Relaxed structures: InGaN2

In InGaN2, one N atom in 16 (site 3 of 4) was replaced by C, O or As. All runs used one cell of 32 atoms, in which the atoms and the lattice relaxed.

InGaN2 (Pc), relaxed in HSE06:
{"group": "Pc", "cell": {"a": 6.424, "b": 5.799, "c": 6.371, "beta": 116.39}, "sites": [["Ga", "2a", 0.2563, 0.0797, 0.7521], ["Ga", "2a", 0.4949, 0.4176, 0.5042], ["In", "2a", 0.0086, 0.4147, 0.999], ["In", "2a", 0.7422, 0.0862, 0.2482], ["N", "2a", 0.0817, 0.0648, 0.9429], ["N", "2a", 0.3284, 0.4043, 0.7081], ["N", "2a", 0.5358, 0.099, 0.4333], ["N", "2a", 0.7921, 0.4318, 0.1722]]}

C substituting for N (site 3 of 4) in InGaN2 (Pc), 1 in 16, relaxed in r2SCAN:
32
Lattice="-3.5819 -0.0046 -5.7169 2.8773 5.8027 -5.7121 2.8865 -5.8221 -5.7271" pbc="T T T"
N 3.534 0.557 -13.9
In 1.665 0.486 -12.852
N 1.152 -3.323 -12.426
N 1.154 2.511 -12.427
Ga 2.588 -2.453 -11.463
N 2.131 -0.605 -11.054
N 5.06 0.369 -11.112
In 0.26 -0.522 -10.015
Ga 3.401 0.454 -10.03
In 0.227 5.311 -9.986
N 2.764 -3.475 -9.756
N 2.792 2.333 -9.767
N -0.3 -2.534 -9.559
N -0.29 3.3 -9.549
Ga 1.134 -3.404 -8.604
In 4.274 -2.439 -8.595
Ga 1.143 2.419 -8.596
N 3.637 -0.405 -8.282
N 0.676 0.564 -8.193
Ga 1.986 -0.49 -7.177
In -1.194 0.482 -7.14
Ga 1.937 5.343 -7.145
N 1.348 -2.368 -6.922
N 1.35 3.462 -6.903
In 2.833 -3.404 -5.729
Ga -0.297 -2.424 -5.747
In 2.841 2.397 -5.715
C 2.171 0.365 -5.384
N -0.797 -0.589 -5.324
Ga 0.51 0.464 -4.292
In 1.384 -2.394 -2.87
N 0.716 -0.376 -2.505

C substituting for N (site 3 of 4) in InGaN2 (Pc), 1 in 16, relaxed in PBEsol:
32
Lattice="-3.5736 -0.0041 -5.7039 2.8775 5.794 -5.704 2.8874 -5.8132 -5.7184" pbc="T T T"
N 3.537 0.555 -13.879
In 1.673 0.484 -12.833
N 1.158 -3.32 -12.405
N 1.159 2.505 -12.406
Ga 2.596 -2.449 -11.443
N 5.061 0.371 -11.093
N 2.134 -0.602 -11.036
In 0.264 -0.518 -10.002
Ga 3.404 0.456 -10.012
In 0.234 5.305 -9.972
N 2.768 -3.469 -9.737
N 2.795 2.332 -9.747
N -0.293 -2.526 -9.542
N -0.284 3.297 -9.533
Ga 1.14 -3.398 -8.588
In 4.278 -2.435 -8.583
Ga 1.149 2.415 -8.58
N 3.638 -0.406 -8.267
N 0.679 0.561 -8.181
Ga 1.989 -0.489 -7.161
In -1.187 0.481 -7.13
Ga 1.94 5.333 -7.132
N 1.351 -2.365 -6.906
N 1.352 3.455 -6.888
In 2.837 -3.399 -5.722
Ga -0.291 -2.42 -5.735
In 2.842 2.389 -5.707
C 2.173 0.366 -5.374
N -0.794 -0.586 -5.315
Ga 0.516 0.465 -4.286
In 1.387 -2.39 -2.866
N 0.717 -0.378 -2.5

C substituting for N (site 3 of 4) in InGaN2 (Pc), 1 in 16, relaxed in HSE06:
32
Lattice="-3.5621 -0.0073 -5.6983 2.8804 5.8115 -5.7028 2.885 -5.8312 -5.7203" pbc="T T T"
N 3.541 0.557 -13.881
In 1.683 0.489 -12.829
N 1.164 -3.338 -12.406
N 1.172 2.507 -12.409
Ga 2.595 -2.459 -11.442
N 5.069 0.375 -11.094
N 2.136 -0.605 -11.038
In 0.285 -0.535 -9.991
Ga 3.409 0.454 -10.012
In 0.244 5.314 -9.961
N 2.772 -3.477 -9.734
N 2.805 2.336 -9.743
N -0.289 -2.528 -9.547
N -0.273 3.309 -9.53
Ga 1.139 -3.413 -8.586
In 4.28 -2.447 -8.585
Ga 1.156 2.427 -8.576
N 3.648 -0.417 -8.269
N 0.682 0.564 -8.169
Ga 2.004 -0.517 -7.171
In -1.185 0.482 -7.114
Ga 1.942 5.351 -7.129
N 1.359 -2.377 -6.905
N 1.36 3.469 -6.886
In 2.836 -3.416 -5.721
Ga -0.292 -2.429 -5.732
In 2.85 2.411 -5.708
C 2.166 0.392 -5.378
N -0.791 -0.591 -5.312
Ga 0.502 0.467 -4.273
In 1.386 -2.396 -2.866
N 0.725 -0.384 -2.499

O substituting for N (site 3 of 4) in InGaN2 (Pc), 1 in 16, relaxed in r2SCAN:
32
Lattice="-3.6001 -0.0008 -5.737 2.8699 5.8045 -5.7224 2.8758 -5.8126 -5.7277" pbc="T T T"
N 3.53 0.571 -13.935
In 1.661 0.492 -12.881
N 1.124 -3.304 -12.442
N 1.123 2.508 -12.444
Ga 2.561 -2.437 -11.487
N 2.103 -0.586 -11.072
N 5.045 0.365 -11.124
In 0.255 -0.508 -10.007
Ga 3.384 0.462 -10.038
In 0.209 5.302 -10.016
N 2.779 -3.463 -9.784
N 2.779 2.339 -9.786
N -0.316 -2.504 -9.584
N -0.317 3.275 -9.578
Ga 1.117 -3.384 -8.614
In 4.264 -2.417 -8.584
Ga 1.134 2.423 -8.621
N 3.606 -0.378 -8.257
N 0.657 0.58 -8.196
Ga 1.933 -0.5 -7.233
In -1.22 0.497 -7.157
Ga 1.93 5.342 -7.163
N 1.342 -2.343 -6.915
N 1.337 3.451 -6.922
In 2.828 -3.405 -5.726
Ga -0.311 -2.43 -5.749
In 2.832 2.442 -5.735
O 2.123 0.362 -5.408
N -0.777 -0.58 -5.345
Ga 0.415 0.469 -4.256
In 1.385 -2.412 -2.869
N 0.735 -0.376 -2.534

O substituting for N (site 3 of 4) in InGaN2 (Pc), 1 in 16, relaxed in PBEsol:
32
Lattice="-3.59 -0.0012 -5.7267 2.8708 5.7966 -5.7173 2.8769 -5.8057 -5.7235" pbc="T T T"
N 3.534 0.566 -13.922
In 1.669 0.488 -12.87
N 1.132 -3.304 -12.43
N 1.132 2.5 -12.431
Ga 2.568 -2.435 -11.473
N 2.108 -0.584 -11.063
N 5.047 0.367 -11.113
In 0.266 -0.508 -9.997
Ga 3.389 0.463 -10.027
In 0.218 5.297 -10.007
N 2.781 -3.456 -9.771
N 2.783 2.337 -9.773
N -0.309 -2.5 -9.574
N -0.309 3.274 -9.566
Ga 1.123 -3.381 -8.603
In 4.268 -2.415 -8.579
Ga 1.141 2.42 -8.61
N 3.609 -0.381 -8.251
N 0.66 0.578 -8.188
Ga 1.938 -0.502 -7.224
Ga 1.934 5.332 -7.153
In -1.212 0.495 -7.15
N 1.345 -2.343 -6.904
N 1.34 3.444 -6.911
In 2.832 -3.401 -5.723
Ga -0.304 -2.428 -5.74
In 2.837 2.44 -5.73
O 2.127 0.363 -5.4
N -0.774 -0.578 -5.341
Ga 0.419 0.471 -4.25
In 1.388 -2.408 -2.868
N 0.735 -0.379 -2.528

O substituting for N (site 3 of 4) in InGaN2 (Pc), 1 in 16, relaxed in HSE06:
32
Lattice="-3.5894 -0.0013 -5.7294 2.8645 5.8009 -5.7163 2.8693 -5.8088 -5.7219" pbc="T T T"
N 3.516 0.567 -13.921
In 1.656 0.491 -12.862
N 1.122 -3.308 -12.434
N 1.123 2.503 -12.437
Ga 2.556 -2.438 -11.472
N 2.099 -0.585 -11.062
N 5.044 0.375 -11.113
In 0.258 -0.506 -9.998
Ga 3.381 0.462 -10.027
In 0.208 5.3 -10.002
N 2.774 -3.461 -9.767
N 2.78 2.341 -9.771
N -0.315 -2.496 -9.578
N -0.316 3.28 -9.572
Ga 1.11 -3.383 -8.603
In 4.257 -2.419 -8.577
Ga 1.13 2.42 -8.61
N 3.61 -0.386 -8.251
N 0.652 0.575 -8.19
Ga 1.933 -0.498 -7.224
Ga 1.926 5.338 -7.152
In -1.215 0.496 -7.149
N 1.344 -2.344 -6.905
N 1.342 3.445 -6.908
In 2.825 -3.399 -5.72
Ga -0.311 -2.427 -5.741
In 2.832 2.436 -5.727
O 2.115 0.366 -5.402
N -0.785 -0.576 -5.34
Ga 0.414 0.468 -4.25
In 1.384 -2.408 -2.866
N 0.737 -0.381 -2.528

As substituting for N (site 3 of 4) in InGaN2 (Pc), 1 in 16, relaxed in r2SCAN:
32
Lattice="-3.6354 -0.014 -5.8193 2.9141 5.8303 -5.8011 2.9145 -5.8589 -5.8299" pbc="T T T"
N 3.539 0.522 -14.116
In 1.635 0.47 -13.057
N 1.171 -3.36 -12.664
N 1.223 2.552 -12.697
Ga 2.63 -2.51 -11.676
In -0.637 2.657 -11.676
N 2.233 -0.631 -11.283
N 5.12 0.393 -11.313
Ga 3.476 0.467 -10.237
In 0.486 -0.677 -10.08
In 0.162 5.365 -10.12
N 2.715 -3.47 -9.878
N 2.826 2.347 -9.939
N -0.318 -2.626 -9.737
N -0.284 3.34 -9.684
In 4.339 -2.506 -8.768
Ga 1.073 -3.467 -8.707
Ga 1.159 2.419 -8.747
N 3.714 -0.436 -8.495
N 0.682 0.549 -8.342
Ga 2.01 -0.592 -7.505
In -1.209 0.459 -7.269
Ga 1.906 5.365 -7.223
N 1.352 -2.419 -7.063
N 1.352 3.478 -7.025
In 2.89 -3.407 -5.858
Ga -0.299 -2.422 -5.847
N -0.893 -0.593 -5.396
As 2.214 0.362 -5.413
Ga 0.221 0.471 -4.173
In 1.411 -2.386 -2.968
N 0.669 -0.396 -2.472

As substituting for N (site 3 of 4) in InGaN2 (Pc), 1 in 16, relaxed in PBEsol:
32
Lattice="-3.6262 -0.0127 -5.8061 2.9156 5.8223 -5.7949 2.9186 -5.851 -5.8226" pbc="T T T"
N 3.551 0.521 -14.099
In 1.647 0.469 -13.041
N 1.238 2.548 -12.679
N 1.185 -3.356 -12.643
Ga 2.643 -2.506 -11.658
In -0.621 2.649 -11.66
N 2.242 -0.626 -11.267
N 5.122 0.398 -11.298
Ga 3.482 0.471 -10.22
In 0.496 -0.671 -10.068
In 0.167 5.358 -10.109
N 2.721 -3.462 -9.864
N 2.831 2.347 -9.926
N -0.307 -2.616 -9.721
N -0.273 3.335 -9.67
In 4.349 -2.505 -8.76
Ga 1.081 -3.46 -8.694
Ga 1.169 2.413 -8.734
N 3.719 -0.44 -8.482
N 0.689 0.547 -8.327
Ga 2.016 -0.598 -7.496
In -1.199 0.459 -7.259
Ga 1.909 5.355 -7.209
N 1.356 -2.419 -7.049
N 1.356 3.471 -7.016
In 2.899 -3.401 -5.851
Ga -0.289 -2.413 -5.836
N -0.891 -0.589 -5.387
As 2.205 0.36 -5.404
Ga 0.215 0.472 -4.159
In 1.416 -2.378 -2.966
N 0.668 -0.398 -2.463
